Monoclinic Au2InSeS2 from first principles

This crystal was derived from Cu2InSeS2 (Cc) by replacing Cu by Au.

Structure relaxed by r2SCAN in the program VASP. Also run on that structure: the hybrid HSE06 (VASP). Relaxed separately: PBEsol (VASP) and the machine-learned potential PET-OMAD-S.

Computing times, on virtual CPUs of a shared AMD EPYC server
Method | k-points | One run
r2SCAN (VASP) | 6×6×5 | not given
r2SCAN (GPAW) | 6×6×5 | 10 min on 8 CPUs
PBEsol (VASP) | 6×6×5 | not given
mBEEF (VASP) | 6×6×5 | not given
HSE06 (VASP) | 6×6×6 | not given
PET-OMAD-S | n/a | under 1 s on 1 CPU
One run is the wall time to compute the 12-atom cell from scratch, at fixed geometry with those k-points, plus any analysis of its bands, orbitals and charges, which differs between methods. HSE06 (VASP) takes its exact exchange from every second k-point along each axis.

An atom moved by 1.5 Å as the cell relaxed, so its bonds may not be those that it was built with. The cell's proportions changed by 42% as it relaxed. The formation energy's elemental references include the S8 molecule. HSE06 tends to make a metal's bands too wide and its moments too large, so a GGA is often nearer to measurement. The density of states is a broadened average over interpolated bands, and can be 20% or more from the value at the Fermi level itself.

Property | r2SCAN | HSE06 | PBEsol | PET-OMAD-S
Formation energy (eV/atom) | −0.279 | n/a | −0.188 | −0.182
Volume per atom (Å³) | 23.60 | n/a | 22.50 | 22.43
Bulk modulus (GPa) | n/a | n/a | n/a | 33
Density of states within 0.4 eV of E_F (states/eV per atom) | 0.19 | 0.15 | 0.20 | n/a

It has no band gap in r2SCAN, and the states at the Fermi level are mainly Au d and Se p. It has none in HSE06 either.

At 0 K, PET-OMAD-S finds no imaginary vibration in a supercell of 48 atoms.

The crystal is monoclinic (Cc). Its primitive cell in POSCAR format:
Au2InSeS2
1.0
4.1946 -5.6872 -0.3673
4.1946 5.6872 -0.3673
-3.4922 0 6.2408
S Au Se In
4 4 2 2
Direct
0.7029 0.9637 0.6696
0.9637 0.7029 0.1696
0.4421 0.2833 0.5511
0.2833 0.4421 0.0511
0.851 0.8618 0.9417
0.8618 0.851 0.4417
0.8054 0.4845 0.5984
0.4845 0.8054 0.0984
0.7615 0.1877 0.2181
0.1877 0.7615 0.7181
0.3518 0.5786 0.4592
0.5786 0.3518 0.9592